Tetragonal NbW3 from first principles

The starting structure is that of W (Pm-3n), with 1/4 of the W replaced by Nb in one ordered arrangement.

The DFT code relaxed the cell in r2SCAN, with the DFT code's soft PAW datasets, plane waves to 500 eV, Gaussian smearing of 0.1 eV. A copy was also relaxed with the hybrid HSE06 and PBEsol.

Computing times, on virtual CPUs of a shared AMD EPYC server
Method | k-points | One run
r2SCAN | 8×8×8 | 64 s on 1 CPU
PBEsol | 8×8×8 | 34 s on 1 CPU
r2SCAN+SOC | 8×8×8 | 72 s on 2 CPUs
HSE06 | 7×7×7 | 39 s on 8 CPUs
HSEsol+SOC | 7×7×7 | 2.1 min on 16 CPUs
PBEsol+DMFT (w2dynamics) | 8×8×8 | not given
One run is the wall time to compute the 8-atom cell from scratch, at fixed geometry with those k-points, plus any analysis of its bands, orbitals and charges, which differs between methods. DMFT's k-points and times are for primitive cells, which can have fewer atoms, and one run covers its bands and all the iterations of its loop.

The resistivity is only the part that phonons cause in a perfect, ordered crystal, by the Boltzmann equation with harmonic phonons and no thermal expansion. In tests, half of 74 compounds measured 1.1 to 2 times r2SCAN's value, or 1.2 to 2.1 times PBEsol's, in part from their defects. A quarter measured more, carbides often several times as much, and a few about a third less than was computed. Spin-orbit coupling is left out, and can matter with W: in tests with Ta, W, Re, Ir and Pt, leaving it out put the resistivity 4 to 36% low. The mean over directions is the inverse of the mean conductivity, and is near a polycrystal's value. HSE06 tends to make a metal's bands too wide and its moments too large, so a GGA is often nearer to measurement.

The crystal is tetragonal (P42/mmc). Its primitive cell in POSCAR format:
NbW3
1.0
5.1198 0 0
0 5.1198 0
0 0 5.062
Nb W
2 6
Direct
0 0 0.25
0 0 0.75
0.2508 0.5 0.5
0.7492 0.5 0.5
0.5 0.2508 0
0.5 0.7492 0
0 0.5 0
0.5 0 0.5

At 0 K, r2SCAN finds no imaginary vibration in a supercell of 64 atoms. In r2SCAN it is unstable against its elements.

Property | Method and value
Formation energy (eV/atom) | r2SCAN gives 0.077, HSE06 gives 0.088, PBEsol gives 0.065
Volume per atom (Å³) | r2SCAN gives 16.59, HSE06 gives 16.45, PBEsol gives 16.33
Resistivity from phonons at 300 K (mean over directions), in μΩ cm | r2SCAN gives 31.1, PBEsol gives 27.9
Bulk modulus (GPa) | HSE06 gives 289, PBEsol gives 282

It has no band gap in r2SCAN, and the states at the Fermi level are mainly W d and Nb d. It has none in HSE06 or HSEsol+SOC either. Dynamical mean-field theory (PBEsol+DMFT in w2dynamics; U = 3 eV and J = 0.48 eV on Nb d) describes the paramagnet at 600 K. Such results depend on U and J. The paramagnet is a Fermi liquid. It has a mass enhancement of 1.0 and no large unscreened d moment.